Orthorhombic HfSeO5 from first principles

HfSeO5 was derived from TiSO5 (Pnma) by replacing Ti by Sn, then replacing S by Se, then replacing Sn by Hf.

How was it computed?
The DFT code relaxed the cell in PBE, with the DFT code's soft PAW datasets, plane waves to 420 eV, Gaussian smearing of 0.1 eV. That geometry also served for the hybrid HSEsol and r2SCAN. A copy was also relaxed with the machine-learned potential SevenNet-l3i5.

Computing times, on virtual CPUs of a shared Intel Xeon (Granite Rapids) server
Method | k-points | One run
PBE | 3×6×5 | 2.2 min on 4 CPUs
r2SCAN | 3×6×5 | 2.3 min on 2 CPUs
HSEsol | 2×3×3 | 6.6 min on 4 CPUs
SevenNet-l3i5 | n/a | 1.4 s on 1 CPU
One run is the wall time to compute the 28-atom cell from scratch, at fixed geometry with those k-points, plus any analysis of its bands, orbitals and charges, which differs between methods.

What does the calculation predict?
Property | Method and value
Band gap (eV) | PBE gives 2.78, HSEsol gives 4.44, r2SCAN gives 3.33
Formation energy (eV/atom) | PBE gives −1.779
Volume per atom (Å³) | PBE gives 17.69, SevenNet-l3i5 gives 17.59
Harmonic-mean electron mass (m_e) | PBE gives 0.641, r2SCAN gives 0.653

In PBE the gap is direct; the valence edge is mainly O p; the conduction edge is mainly O p and Se s.

What is known of its stability?
At 0 K, SevenNet-l3i5 finds it unstable, with imaginary vibration at the zone centre (down to 58i cm⁻¹).

Where are the atoms?
data_HfSeO5
_symmetry_space_group_name_H-M 'Pnma'
_symmetry_Int_Tables_number 62
_cell_length_a 12.111
_cell_length_b 5.699
_cell_length_c 7.175
_cell_angle_alpha 90
_cell_angle_beta 90
_cell_angle_gamma 90
loop_
_atom_site_label
_atom_site_fract_x
_atom_site_fract_y
_atom_site_fract_z
O1 0.0895 0.75 0.32
O2 0 0 0
O3 0.2118 0.25 0.9788
O4 0.3746 0.0078 0.1392
Se1 0.3459 0.25 0.024
Hf1 0.0565 0.25 0.8459

Hf has 6 O at 1.93 to 2.25 Å; Se has 4 O at 1.65 to 1.66 Å.